Relaxed structures: GeSiCSn

In GeSiCSn, every Ge atom was replaced by Hf or Pb. Each began in the structure of GeSiCSn, and the atoms and the lattice relaxed within its symmetry.

GeSiCSn (P3m1), unstable to distortion according to a learned potential, relaxed in LDA (Quantum ESPRESSO):
{"group": "P3m1", "cell": {"a": 3.283, "c": 14.841}, "sites": [["C", "1a", 0, 0, 0.1552], ["C", "1c", "2/3", "1/3", 0.9481], ["Ge", "1a", 0, 0, 0.7284], ["Ge", "1c", "2/3", "1/3", 0.3586], ["Si", "1c", "2/3", "1/3", 0.194], ["Si", "1c", "2/3", "1/3", 0.8255], ["Sn", "1a", 0, 0, 0.0079], ["Sn", "1a", 0, 0, 0.5322]]}

HfSiCSn (P3m1), unstable to distortion according to a learned potential, relaxed in LDA (Quantum ESPRESSO):
{"group": "P3m1", "cell": {"a": 3.188, "c": 15.625}, "sites": [["C", "1a", 0, 0, 0.1526], ["C", "1c", "2/3", "1/3", 0.9518], ["Hf", "1a", 0, 0, 0.7086], ["Hf", "1c", "2/3", "1/3", 0.3689], ["Si", "1c", "2/3", "1/3", 0.1925], ["Si", "1c", "2/3", "1/3", 0.8371], ["Sn", "1a", 0, 0, 0.0132], ["Sn", "1a", 0, 0, 0.5253]]}

PbSiCSn (P3m1), unstable to distortion according to a learned potential, relaxed in LDA (Quantum ESPRESSO):
{"group": "P3m1", "cell": {"a": 3.257, "c": 17.234}, "sites": [["C", "1a", 0, 0, 0.1474], ["C", "1c", "2/3", "1/3", 0.9663], ["Pb", "1a", 0, 0, 0.7095], ["Pb", "1c", "2/3", "1/3", 0.3417], ["Si", "1c", "2/3", "1/3", 0.1802], ["Si", "1c", "2/3", "1/3", 0.861], ["Sn", "1a", 0, 0, 0.0191], ["Sn", "1a", 0, 0, 0.5248]]}

PbSiCSn (P3m1), held on the lattice of GeSiCSn, relaxed in LDA (Quantum ESPRESSO):
{"group": "P3m1", "cell": {"a": 3.283, "c": 14.842}, "sites": [["C", "1a", 0, 0, 0.1575], ["C", "1c", "2/3", "1/3", 0.9605], ["Pb", "1a", 0, 0, 0.7092], ["Pb", "1c", "2/3", "1/3", 0.3601], ["Si", "1c", "2/3", "1/3", 0.189], ["Si", "1c", "2/3", "1/3", 0.8406], ["Sn", "1a", 0, 0, 0.014], ["Sn", "1a", 0, 0, 0.519]]}
